Relaxed structures: BaMgAu

In BaMgAu, every Au atom was replaced by Cu or Ag. Each began in the structure of BaMgAu, and the atoms and the lattice relaxed within its symmetry.

BaMgAu (P4/nmm), relaxed in PBEsol (VASP):
{"group": "P4/nmm", "origin": 2, "cell": {"a": 4.459, "c": 8.672}, "sites": [["Au", "2c", 0.25, 0.25, 0.196], ["Ba", "2c", 0.25, 0.25, 0.6623], ["Mg", "2a", 0.25, 0.75, 0]]}

BaMgAu (P4/nmm), relaxed in mBEEF (VASP):
{"group": "P4/nmm", "origin": 2, "cell": {"a": 4.429, "c": 9.864}, "sites": [["Au", "2c", 0.25, 0.25, 0.1682], ["Ba", "2c", 0.25, 0.25, 0.6866], ["Mg", "2a", 0.25, 0.75, 0]]}

BaMgAu (P4/nmm), relaxed in WC (SIESTA) (doubtful: it relaxed to a cell whose proportions differ from the given one's by over 8%):
{"group": "P4/nmm", "origin": 2, "cell": {"a": 4.562, "c": 8.285}, "sites": [["Au", "2c", 0.25, 0.25, 0.2034], ["Ba", "2c", 0.25, 0.25, 0.6578], ["Mg", "2a", 0.25, 0.75, 0]]}

BaMgCu (P4/nmm), relaxed in PBEsol (VASP):
{"group": "P4/nmm", "origin": 2, "cell": {"a": 4.343, "c": 8.996}, "sites": [["Ba", "2c", 0.25, 0.25, 0.6708], ["Cu", "2c", 0.25, 0.25, 0.1851], ["Mg", "2a", 0.25, 0.75, 0]]}

BaMgAg (P4/nmm), relaxed in PBEsol (VASP):
{"group": "P4/nmm", "origin": 2, "cell": {"a": 4.659, "c": 8.327}, "sites": [["Ag", "2c", 0.25, 0.25, 0.1997], ["Ba", "2c", 0.25, 0.25, 0.6613], ["Mg", "2a", 0.25, 0.75, 0]]}

BaMgAg (P4/nmm), relaxed in mBEEF (VASP):
{"group": "P4/nmm", "origin": 2, "cell": {"a": 4.749, "c": 8.592}, "sites": [["Ag", "2c", 0.25, 0.25, 0.1876], ["Ba", "2c", 0.25, 0.25, 0.6689], ["Mg", "2a", 0.25, 0.75, 0]]}

BaMgAg (P4/nmm), relaxed in WC (SIESTA):
{"group": "P4/nmm", "origin": 2, "cell": {"a": 4.66, "c": 8.338}, "sites": [["Ag", "2c", 0.25, 0.25, 0.2006], ["Ba", "2c", 0.25, 0.25, 0.6612], ["Mg", "2a", 0.25, 0.75, 0]]}

BaMgCu (P4/nmm), held on the lattice of BaMgAu, relaxed in r2SCAN (VASP):
{"group": "P4/nmm", "origin": 2, "cell": {"a": 4.456, "c": 9.249}, "sites": [["Ba", "2c", 0.25, 0.25, 0.6797], ["Cu", "2c", 0.25, 0.25, 0.1728], ["Mg", "2a", 0.25, 0.75, 0]]}

BaMgCu (P4/nmm), held on the lattice of BaMgAu, relaxed in PBEsol (VASP):
{"group": "P4/nmm", "origin": 2, "cell": {"a": 4.46, "c": 8.671}, "sites": [["Ba", "2c", 0.25, 0.25, 0.67], ["Cu", "2c", 0.25, 0.25, 0.1861], ["Mg", "2a", 0.25, 0.75, 0]]}

BaMgCu (P4/nmm), held on the lattice of BaMgAu, relaxed in mBEEF (VASP):
{"group": "P4/nmm", "origin": 2, "cell": {"a": 4.428, "c": 9.878}, "sites": [["Ba", "2c", 0.25, 0.25, 0.6908], ["Cu", "2c", 0.25, 0.25, 0.1617], ["Mg", "2a", 0.25, 0.75, 0]]}
